Relaxed structures: GeSi3

Biaxial strain was applied to GeSi3 in the (0001) plane. Positive strain is tensile. Indices refer to the conventional cell of the ordered crystal (R3m). On the cubic axes of the simpler crystal in which Si and Ge aren't told apart, (0001) is of the type {111}. The atoms and the rest of the lattice relaxed, so that the only stress is the imposed one.

GeSi3 (R3m), -2.4% biaxial strain in the (0001) plane, relaxed in PBEsol (GPAW):
{"group": "R3m", "cell": {"a": 3.795, "c": 19.253}, "sites": [["Ge", "3a", 0, 0, 0.1259], ["Si", "3a", 0, 0, 0.2507], ["Si", "3a", 0, 0, 0.6257], ["Si", "3a", 0, 0, 0.7477]]}

GeSi3 (R3m), -1.2% biaxial strain in the (0001) plane, relaxed in PBEsol (GPAW):
{"group": "R3m", "cell": {"a": 3.841, "c": 19.142}, "sites": [["Ge", "3a", 0, 0, 0.8746], ["Si", "3a", 0, 0, 0.2519], ["Si", "3a", 0, 0, 0.3747], ["Si", "3a", 0, 0, 0.7489]]}

GeSi3 (R3m), +1.2% biaxial strain in the (0001) plane, relaxed in PBEsol (GPAW):
{"group": "R3m", "cell": {"a": 3.935, "c": 18.94}, "sites": [["Ge", "3a", 0, 0, 0.1246], ["Si", "3a", 0, 0, 0.2519], ["Si", "3a", 0, 0, 0.6246], ["Si", "3a", 0, 0, 0.7488]]}

GeSi3 (R3m), +2.4% biaxial strain in the (0001) plane, relaxed in PBEsol (GPAW):
{"group": "R3m", "cell": {"a": 3.981, "c": 18.848}, "sites": [["Ge", "3a", 0, 0, 0.1242], ["Si", "3a", 0, 0, 0.2523], ["Si", "3a", 0, 0, 0.6243], ["Si", "3a", 0, 0, 0.7492]]}

GeSi3 (R3m), +2.4% biaxial strain in the (0001) plane, other dimensions held, relaxed in PBEsol (GPAW):
{"group": "R3m", "cell": {"a": 3.981, "c": 19.038}, "sites": [["Ge", "3a", 0, 0, 0.1244], ["Si", "3a", 0, 0, 0.252], ["Si", "3a", 0, 0, 0.6246], ["Si", "3a", 0, 0, 0.749]]}
